Relaxed structures: CaPdGa2Ge

Films of CaPdGa2Ge with (100) faces were cut to different thicknesses. Each has the bulk's composition, and bare surfaces. Indices refer to the conventional cell of the ordered crystal (I4mm). The in-plane lattice was held at the bulk's, and all atoms relaxed.

CaPdGa2Ge (I4mm), relaxed in PBEsol (GPAW):
{"group": "I4mm", "cell": {"a": 4.118, "c": 11.181}, "sites": [["Ca", "2a", 0, 0, 0.9965], ["Ga", "4b", 0, 0.5, 0.2467], ["Ge", "2a", 0, 0, 0.3992], ["Pd", "2a", 0, 0, 0.6193]]}

CaPdGa2Ge (I4mm), relaxed in vdW-DF3-opt1 (Quantum ESPRESSO):
{"group": "I4mm", "cell": {"a": 4.115, "c": 11.161}, "sites": [["Ca", "2a", 0, 0, 0.9968], ["Ga", "4b", 0, 0.5, 0.2477], ["Ge", "2a", 0, 0, 0.398], ["Pd", "2a", 0, 0, 0.6181]]}

The (100) surface of CaPdGa2Ge (I4mm), 4.1 Å film, relaxed in r2SCAN (our DFT code):
10
Lattice="11.3106 0 0 0 4.1096 0 0 0 15.0544" pbc="T T F"
Ga 2.581 0 5.963
Pd 1.125 2.055 6.254
Ca 6.042 2.055 6.848
Ge 9.969 2.055 6.762
Ga 8.654 0 7.154
Ga 2.999 2.055 7.901
Ca 0.387 0 8.207
Ge 4.314 0 8.293
Pd 6.78 0 8.8
Ga 8.236 2.055 9.092

The (100) surface of CaPdGa2Ge (I4mm), 4.1 Å film, relaxed in PBEsol (GPAW):
10
Lattice="11.1823 0 0 0 4.1177 0 0 0 15.0544" pbc="T T F"
Ga 2.664 0 6.269
Pd 1.218 2.059 6.381
Ge 9.914 2.059 6.492
Ga 8.492 0 6.829
Ca 5.761 2.059 6.862
Ca 0.17 0 8.193
Ga 2.901 2.059 8.225
Ge 4.323 0 8.563
Pd 6.809 0 8.674
Ga 8.255 2.059 8.785

The (100) surface of CaPdGa2Ge (I4mm), 4.1 Å film, relaxed in vdW-DF3-opt1 (Quantum ESPRESSO):
10
Lattice="11.1609 0 0 0 4.1148 0 0 0 15.0544" pbc="T T F"
Ga 2.56 0 5.93
Pd 1.127 2.057 6.256
Ge 9.84 2.057 6.727
Ca 5.948 2.057 6.879
Ga 8.52 0 7.061
Ga 2.94 2.057 7.993
Ca 0.368 0 8.175
Ge 4.259 0 8.328
Pd 6.707 0 8.798
Ga 8.141 2.057 9.124

The (100) surface of CaPdGa2Ge (I4mm), 6.2 Å film, relaxed in r2SCAN (our DFT code):
15
Lattice="11.3106 0 0 0 4.1096 0 0 0 17.1089" pbc="T T F"
Ge 10.067 2.055 6.338
Ga 2.731 0 6.416
Ga 8.577 0 6.549
Pd 1.283 2.055 6.513
Ca 5.718 2.055 6.69
Ge 4.416 0 8.554
Pd 6.968 0 8.554
Ca 11.291 0 8.554
Ga 2.736 2.055 8.554
Ga 8.603 2.055 8.554
Ca 5.718 2.055 10.419
Ga 8.577 0 10.56
Pd 1.283 2.055 10.596
Ga 2.731 0 10.693
Ge 10.067 2.055 10.771

The (100) surface of CaPdGa2Ge (I4mm), 6.2 Å film, relaxed in PBEsol (GPAW):
15
Lattice="11.1823 0 0 0 4.1177 0 0 0 17.1089" pbc="T T F"
Ge 9.977 2.059 6.325
Ga 2.684 0 6.416
Ga 8.472 0 6.544
Pd 1.273 2.059 6.518
Ca 5.644 2.059 6.703
Ge 4.384 0 8.554
Pd 6.898 0 8.554
Ca 11.156 0 8.554
Ga 2.704 2.059 8.554
Ga 8.492 2.059 8.554
Ca 5.644 2.059 10.406
Ga 8.472 0 10.565
Pd 1.273 2.059 10.591
Ga 2.684 0 10.693
Ge 9.977 2.059 10.784

The (100) surface of CaPdGa2Ge (I4mm), 6.2 Å film, relaxed in vdW-DF3-opt1 (Quantum ESPRESSO):
15
Lattice="11.1609 0 0 0 4.1148 0 0 0 17.1089" pbc="T T F"
Ga 2.699 0 6.339
Ge 9.945 2.057 6.352
Ga 8.451 0 6.509
Pd 1.264 2.057 6.518
Ca 5.629 2.057 6.716
Ge 4.347 0 8.554
Pd 6.874 0 8.554
Ca 11.159 0 8.554
Ga 2.717 2.057 8.554
Ga 8.49 2.057 8.554
Ca 5.629 2.057 10.393
Ga 8.451 0 10.6
Pd 1.264 2.057 10.591
Ga 2.699 0 10.77
Ge 9.945 2.057 10.756

The (100) surface of CaPdGa2Ge (I4mm), 8.2 Å film, relaxed in r2SCAN (our DFT code):
20
Lattice="11.3106 0 0 0 4.1096 0 0 0 19.1633" pbc="T T F"
Ga 2.724 0 6.377
Ge 10.059 2.055 6.411
Ga 8.584 0 6.49
Pd 1.298 2.055 6.543
Ca 5.668 2.055 6.689
Ca 0.009 0 8.518
Ge 4.461 0 8.505
Pd 6.992 0 8.494
Ga 2.784 2.055 8.56
Ga 8.507 2.055 8.556
Ga 2.852 0 10.607
Ga 8.439 0 10.604
Ca 5.664 2.055 10.645
Pd 1.336 2.055 10.669
Ge 10.116 2.055 10.658
Ca 0.013 0 12.474
Pd 6.953 0 12.621
Ga 2.929 2.055 12.674
Ge 4.404 0 12.752
Ga 8.379 2.055 12.787

The (100) surface of CaPdGa2Ge (I4mm), 8.2 Å film, relaxed in PBEsol (GPAW):
20
Lattice="11.1823 0 0 0 4.1177 0 0 0 19.1633" pbc="T T F"
Ga 2.706 0 6.398
Ge 10.011 2.059 6.371
Ga 8.499 0 6.465
Pd 1.321 2.059 6.547
Ca 5.508 2.059 6.701
Pd 6.906 0 8.443
Ca 0.018 0 8.524
Ga 8.399 2.059 8.494
Ge 4.414 0 8.555
Ga 2.723 2.059 8.608
Ga 8.314 0 10.555
Ca 5.609 2.059 10.64
Ge 10.005 2.059 10.608
Ga 2.808 0 10.67
Pd 1.315 2.059 10.72
Ca 11.099 0 12.463
Pd 6.912 0 12.616
Ga 2.908 2.059 12.698
Ge 4.42 0 12.792
Ga 8.297 2.059 12.765

The (100) surface of CaPdGa2Ge (I4mm), 8.2 Å film, relaxed in vdW-DF3-opt1 (Quantum ESPRESSO):
20
Lattice="11.1609 0 0 0 4.1148 0 0 0 19.1633" pbc="T T F"
Ga 2.687 0 6.342
Ga 8.458 0 6.441
Ge 9.937 2.057 6.397
Pd 1.271 2.057 6.565
Ca 5.572 2.057 6.72
Ca 0.009 0 8.526
Ge 4.409 0 8.52
Pd 6.904 0 8.484
Ga 8.407 2.057 8.545
Ga 2.757 2.057 8.572
Ga 2.827 0 10.618
Ga 8.337 0 10.592
Ca 5.59 2.057 10.638
Ge 9.989 2.057 10.643
Pd 1.323 2.057 10.679
Ca 11.153 0 12.444
Pd 6.851 0 12.598
Ga 2.877 2.057 12.722
Ge 4.356 0 12.766
Ga 8.267 2.057 12.822
